Cs2VF6 (Cmcm)

The starting structure is Materials Project mp-27239.

Method
VASP relaxed the atoms and the lattice in PBE+U, with PBE PAW potentials (F, V_pv, Cs_sv), a 520 eV cutoff, Gaussian smearing of 0.05 eV, U = 3.25 eV on V d and 4×4×3 k-points along the computed cell's own vectors. r2SCAN was run once at that geometry, with no U, from the same starting spins. The spins are collinear and spin–orbit coupling is left out, so no moment has an orbital part. An atom's moment is the part within a sphere round it, so the atoms' moments needn't add up to the cell's. In a test, such moments on V to Ni lay typically 0.2 to 0.4 μB from measured ordered moments. In a test, a search of spin orders like the one below ended with antiparallel spins for three in four known antiferromagnets, and with parallel ones for seven in eight ferromagnets.

Computing times, on virtual CPUs of a shared Intel Xeon server
Method | k-points | Work | Runs | Total CPU time
PBE+U (VASP) | 4×4×3 | 1 cell of 18 atoms, relaxed | 4 | 1.7 h
r2SCAN (VASP) | 4×4×3 | 1 cell of 18 atoms, fixed geometry | 1 | 84 min
A total includes any relaxation, mostly from another method's geometry, and further runs for band edges, spin states, other properties or references, whose cells and meshes can differ.

The PBE+U formation energy is against the pure elements, each relaxed by the same method but with no U on V. It includes the fitted corrections of Wang et al. (2021) that the Materials Project uses: −0.462 eV for each F and −1.700 eV for each V. In a test on known compounds, such values lay typically 0.05 eV per atom from measured enthalpies, and over 0.18 in one case of ten. It doesn't show whether the crystal is stable against other compounds.

Structure
The crystal is orthorhombic (Cmcm). Its 18-atom cell in JSON:
{"lattice_angstrom": [[3.145, -7.5276, 0.0], [3.145, 7.5276, 0.0], [0.0, 0.0, 7.4637]], "species": ["F", "F", "F", "F", "F", "F", "F", "F", "F", "F", "F", "F", "V", "V", "Cs", "Cs", "Cs", "Cs"], "fractional": [[0.7414, 0.2586, 0.75], [0.2586, 0.7414, 0.25], [0.4957, 0.5043, 0.75], [0.5043, 0.4957, 0.25], [0.8382, 0.5987, 0.5719], [0.5987, 0.8382, 0.4281], [0.5987, 0.8382, 0.0719], [0.8382, 0.5987, 0.9281], [0.4013, 0.1618, 0.5719], [0.1618, 0.4013, 0.4281], [0.4013, 0.1618, 0.9281], [0.1618, 0.4013, 0.0719], [0.6169, 0.3831, 0.75], [0.3831, 0.6169, 0.25], [0.9529, 0.0471, 0.75], [0.0471, 0.9529, 0.25], [0.2713, 0.7287, 0.75], [0.7287, 0.2713, 0.25]]}

Spin moments in μB, in the same order of atoms:
PBE+U: −0.02 −0.02 −0.03 −0.03 0.01 0.01 0.01 0.01 0.01 0.01 0.01 0.01 0.98 0.98 0.00 0.00 0.00 0.00
r2SCAN: −0.02 −0.02 −0.03 −0.03 0.01 0.01 0.01 0.01 0.01 0.01 0.01 0.01 0.96 0.96 0.00 0.00 0.00 0.00

Results
Property | Method and value
Net spin moment of the 18-atom cell | PBE+U gives 2.00 μB, r2SCAN gives 2.01 μB
Formation energy | PBE+U gives −3.188 eV/atom
Volume | PBE+U gives 19.63 Å³ per atom

In PBE+U the state given has parallel spins, and a gap at the computed k-points. Its spins started with sizes of 3 μB on V. The crystal was first relaxed from a start with parallel spins, and one other pattern of signs was then tried at that geometry. The first state is the one given. The other had antiparallel spins that cancel, and lay within 1 meV per atom of V of it, above or below. So small a difference leaves the true order open. The relaxation kept the symmetry of the atoms and their starting spins. Any distortions of under 0.02 Å were then averaged out.